Magnetic moments of EuNi5As3 (Cmcm)

The starting structure is Materials Project mp-16838.

VASP relaxed the atoms and the lattice in PBE+U, with PBE PAW potentials (Ni_pv, As, Eu), a 520 eV cutoff, Gaussian smearing of 0.1 eV, U = 6 eV on Eu f and 8×8×2 k-points along the computed cell's own vectors. The spins are collinear and spin–orbit coupling is left out, so no moment has an orbital part. An atom's moment is the part within a sphere round it, so the atoms' moments needn't add up to the cell's. In a test, a search of spin orders like the one below ended with antiparallel spins for three in four known antiferromagnets, and with parallel ones for seven in eight ferromagnets.

Computing times, on virtual CPUs of a shared server
Method | k-points | Work | Runs | Total CPU time
PBE+U (VASP) | 8×8×2 | 1 cell of 18 atoms, relaxed | 5 | 44 h
A total includes any relaxation, mostly from another method's geometry, and further runs for band edges, spin states, other properties or references, whose cells and meshes can differ.

The PBE+U formation energy is against the pure elements, each relaxed by the same method, and has no fitted corrections. In a test on known compounds, such values lay typically 0.05 eV per atom from measured enthalpies, and over 0.18 in one case of ten. It doesn't show whether the crystal is stable against other compounds.

The crystal is orthorhombic, Cmcm (No. 63), with a = 3.755 Å, b = 12.218 Å, c = 11.870 Å. These and the sites are of the conventional cell, and the computed one has 18 atoms.

Element | Site | Position | Spin moment in PBE+U (μB)
Ni | 8f | 0, 0.3065, 0.0666 | −0.01
Ni | 4b | 0, 1/2, 0 | 0.02
Ni | 8f | 0, 0.0487, 0.6447 | 0.00
As | 8f | 0, 0.1208, 0.0422 | −0.01
As | 4c | 0, 0.3866, 1/4 | −0.01
Eu | 4c | 0, 0.6645, 1/4 | 6.71

Net spin moment of the 18-atom cell: PBE+U gives 14.08 μB
Formation energy: PBE+U gives −0.527 eV/atom
Volume: PBE+U gives 15.13 Å³ per atom

In PBE+U the state given has parallel spins, and no gap or one of under 0.1 eV. Its spins started with sizes of 1.5 μB on Ni and 7 μB on Eu. The crystal was first relaxed from a start with the spin of Eu opposed to those of the 3d metals, and two other patterns of signs were then tried at that geometry. The first state is the one given. The nearest other had antiparallel spins that cancel, and lay within 1 meV per atom of Eu of it, above or below. So small a difference leaves the true order open. The relaxation kept the symmetry of the atoms and their starting spins. Any distortions of under 0.02 Å were then averaged out.

The measured saturation moment per atom is 0.81 μB (Jiang et al., 2017; it includes the orbital moment), while PBE+U gives 0.78 μB.